Relaxed structures: Zn2In2S5

Biaxial strain was applied to Zn2In2S5 in the (11-20) plane. Positive strain is tensile. The atoms and the rest of the lattice relaxed, so that the only stress is the imposed one.

Zn2In2S5 (R3m), relaxed in HSE06+D3 (VASP):
{"group": "R3m", "cell": {"a": 3.873, "c": 45.375}, "sites": [["In", "3a", 0, 0, 0.408], ["In", "3a", 0, 0, 0.5856], ["S", "3a", 0, 0, 0.0962], ["S", "3a", 0, 0, 0.2243], ["S", "3a", 0, 0, 0.3533], ["S", "3a", 0, 0, 0.4889], ["S", "3a", 0, 0, 0.9514], ["Zn", "3a", 0, 0, 0.0006], ["Zn", "3a", 0, 0, 0.1695]]}

Zn2In2S5 (R3m), -0.75% biaxial strain in the (11-20) plane, relaxed in HSE06+D3 (VASP):
{"group": "Cm", "cell": {"a": 6.659, "b": 3.9, "c": 15.174, "beta": 98.41}, "sites": [["In", "2a", 0.0855, 0.5, 0.7564], ["In", "2a", 0.4072, 0, 0.2253], ["S", "2a", 0.0932, 0, 0.2898], ["S", "2a", 0.2231, 0, 0.6722], ["S", "2a", 0.3537, 0, 0.0601], ["S", "2a", 0.4511, 0.5, 0.854], ["S", "2a", 0.4928, 0, 0.4655], ["Zn", "2a", 0.1718, 0, 0.5076], ["Zn", "2a", 0.4994, 0.5, 0.0027]]}

Zn2In2S5 (R3m), -0.75% biaxial strain in the (11-20) plane, relaxed in rev-vdW-DF2 (VASP):
{"group": "Cm", "cell": {"a": 6.684, "b": 3.913, "c": 15.321, "beta": 98.36}, "sites": [["In", "2a", 0.0854, 0.5, 0.7566], ["In", "2a", 0.4068, 0, 0.2241], ["S", "2a", 0.0942, 0, 0.293], ["S", "2a", 0.2223, 0, 0.6706], ["S", "2a", 0.3532, 0, 0.0584], ["S", "2a", 0.4513, 0.5, 0.8542], ["S", "2a", 0.4929, 0, 0.4656], ["Zn", "2a", 0.1722, 0, 0.5085], ["Zn", "2a", 0.4994, 0.5, 0.0024]]}

Zn2In2S5 (R3m), -0.75% biaxial strain in the (11-20) plane, relaxed in r2SCAN+D3(BJ) (VASP):
{"group": "Cm", "cell": {"a": 6.64, "b": 3.887, "c": 15.187, "beta": 98.38}, "sites": [["In", "2a", 0.0852, 0.5, 0.7564], ["In", "2a", 0.4067, 0, 0.2242], ["S", "2a", 0.0934, 0, 0.2909], ["S", "2a", 0.2223, 0, 0.6709], ["S", "2a", 0.3531, 0, 0.0587], ["S", "2a", 0.4512, 0.5, 0.8548], ["S", "2a", 0.4939, 0, 0.4667], ["Zn", "2a", 0.1728, 0, 0.5082], ["Zn", "2a", 0.4993, 0.5, 0.0027]]}

Zn2In2S5 (R3m), -1.5% biaxial strain in the (11-20) plane, relaxed in HSE06+D3 (VASP):
{"group": "Cm", "cell": {"a": 6.608, "b": 3.926, "c": 15.06, "beta": 98.41}, "sites": [["In", "2a", 0.0855, 0.5, 0.7561], ["In", "2a", 0.4066, 0, 0.2266], ["S", "2a", 0.0901, 0, 0.2906], ["S", "2a", 0.2218, 0, 0.6714], ["S", "2a", 0.3545, 0, 0.0603], ["S", "2a", 0.451, 0.5, 0.8538], ["S", "2a", 0.4963, 0, 0.4644], ["Zn", "2a", 0.1736, 0, 0.5069], ["Zn", "2a", 0.4984, 0.5, 0.0034]]}

Zn2In2S5 (R3m), -1.5% biaxial strain in the (11-20) plane, relaxed in rev-vdW-DF2 (VASP):
{"group": "Cm", "cell": {"a": 6.633, "b": 3.941, "c": 15.205, "beta": 98.36}, "sites": [["In", "2a", 0.085, 0.5, 0.7563], ["In", "2a", 0.4055, 0, 0.2253], ["S", "2a", 0.0903, 0, 0.2937], ["S", "2a", 0.2207, 0, 0.67], ["S", "2a", 0.3531, 0, 0.0585], ["S", "2a", 0.4511, 0.5, 0.854], ["S", "2a", 0.4985, 0, 0.4647], ["Zn", "2a", 0.1762, 0, 0.5078], ["Zn", "2a", 0.4975, 0.5, 0.0031]]}

Zn2In2S5 (R3m), -1.5% biaxial strain in the (11-20) plane, relaxed in r2SCAN+D3(BJ) (VASP):
{"group": "Cm", "cell": {"a": 6.59, "b": 3.914, "c": 15.072, "beta": 98.38}, "sites": [["In", "2a", 0.0852, 0.5, 0.7561], ["In", "2a", 0.4064, 0, 0.2254], ["S", "2a", 0.0906, 0, 0.2917], ["S", "2a", 0.221, 0, 0.6702], ["S", "2a", 0.3546, 0, 0.0589], ["S", "2a", 0.4515, 0.5, 0.8545], ["S", "2a", 0.4963, 0, 0.4658], ["Zn", "2a", 0.1732, 0, 0.5075], ["Zn", "2a", 0.499, 0.5, 0.0034]]}

Zn2In2S5 (R3m), -2.25% biaxial strain in the (11-20) plane, relaxed in HSE06+D3 (VASP):
{"group": "Cm", "cell": {"a": 6.558, "b": 3.956, "c": 14.945, "beta": 98.41}, "sites": [["In", "2a", 0.0849, 0.5, 0.7558], ["In", "2a", 0.4051, 0, 0.2279], ["S", "2a", 0.0028, 0.5, 0.4634], ["S", "2a", 0.0857, 0, 0.2913], ["S", "2a", 0.22, 0, 0.6706], ["S", "2a", 0.3543, 0, 0.0605], ["S", "2a", 0.4504, 0.5, 0.8536], ["Zn", "2a", 0.1783, 0, 0.5061], ["Zn", "2a", 0.4962, 0.5, 0.0042]]}

Zn2In2S5 (R3m), -2.25% biaxial strain in the (11-20) plane, relaxed in rev-vdW-DF2 (VASP):
{"group": "Cm", "cell": {"a": 6.583, "b": 3.974, "c": 15.089, "beta": 98.36}, "sites": [["In", "2a", 0.0846, 0.5, 0.756], ["In", "2a", 0.4034, 0, 0.2265], ["S", "2a", 0.0056, 0.5, 0.4639], ["S", "2a", 0.0851, 0, 0.2943], ["S", "2a", 0.219, 0, 0.6693], ["S", "2a", 0.3527, 0, 0.0587], ["S", "2a", 0.451, 0.5, 0.8538], ["Zn", "2a", 0.1814, 0, 0.507], ["Zn", "2a", 0.4951, 0.5, 0.0039]]}

Zn2In2S5 (R3m), -2.25% biaxial strain in the (11-20) plane, relaxed in r2SCAN+D3(BJ) (VASP):
{"group": "Cm", "cell": {"a": 6.539, "b": 3.946, "c": 14.957, "beta": 98.38}, "sites": [["In", "2a", 0.0832, 0.5, 0.7558], ["In", "2a", 0.4038, 0, 0.2266], ["S", "2a", 0.0044, 0.5, 0.465], ["S", "2a", 0.085, 0, 0.2923], ["S", "2a", 0.2179, 0, 0.6695], ["S", "2a", 0.3555, 0, 0.059], ["S", "2a", 0.4499, 0.5, 0.8543], ["Zn", "2a", 0.1798, 0, 0.5069], ["Zn", "2a", 0.4984, 0.5, 0.0041]]}

Zn2In2S5 (R3m), -2.25% biaxial strain in the (11-20) plane, other dimensions held, relaxed in HSE06+D3 (VASP):
{"group": "Cm", "cell": {"a": 6.558, "b": 3.873, "c": 14.945, "beta": 98.41}, "sites": [["In", "2a", 0.0852, 0.5, 0.7558], ["In", "2a", 0.4074, 0, 0.2272], ["S", "2a", 0.0923, 0, 0.2929], ["S", "2a", 0.2213, 0, 0.6699], ["S", "2a", 0.3541, 0, 0.0606], ["S", "2a", 0.4514, 0.5, 0.8538], ["S", "2a", 0.4945, 0, 0.4628], ["Zn", "2a", 0.1729, 0, 0.5066], ["Zn", "2a", 0.4986, 0.5, 0.0039]]}

Zn2In2S5 (R3m), -2.25% biaxial strain in the (11-20) plane, other dimensions held, relaxed in rev-vdW-DF2 (VASP):
{"group": "Cm", "cell": {"a": 6.583, "b": 3.888, "c": 15.089, "beta": 98.36}, "sites": [["In", "2a", 0.0851, 0.5, 0.756], ["In", "2a", 0.4065, 0, 0.2258], ["S", "2a", 0.0927, 0, 0.2958], ["S", "2a", 0.2207, 0, 0.6686], ["S", "2a", 0.3527, 0, 0.0588], ["S", "2a", 0.4518, 0.5, 0.8541], ["S", "2a", 0.496, 0, 0.4632], ["Zn", "2a", 0.1746, 0, 0.5075], ["Zn", "2a", 0.4976, 0.5, 0.0035]]}

Zn2In2S5 (R3m), -2.25% biaxial strain in the (11-20) plane, other dimensions held, relaxed in r2SCAN+D3(BJ) (VASP):
{"group": "Cm", "cell": {"a": 6.539, "b": 3.862, "c": 14.957, "beta": 98.38}, "sites": [["In", "2a", 0.0846, 0.5, 0.7558], ["In", "2a", 0.4073, 0, 0.226], ["S", "2a", 0.0928, 0, 0.2938], ["S", "2a", 0.2203, 0, 0.6687], ["S", "2a", 0.3539, 0, 0.0591], ["S", "2a", 0.4514, 0.5, 0.8546], ["S", "2a", 0.4953, 0, 0.4643], ["Zn", "2a", 0.1734, 0, 0.5072], ["Zn", "2a", 0.4988, 0.5, 0.0039]]}
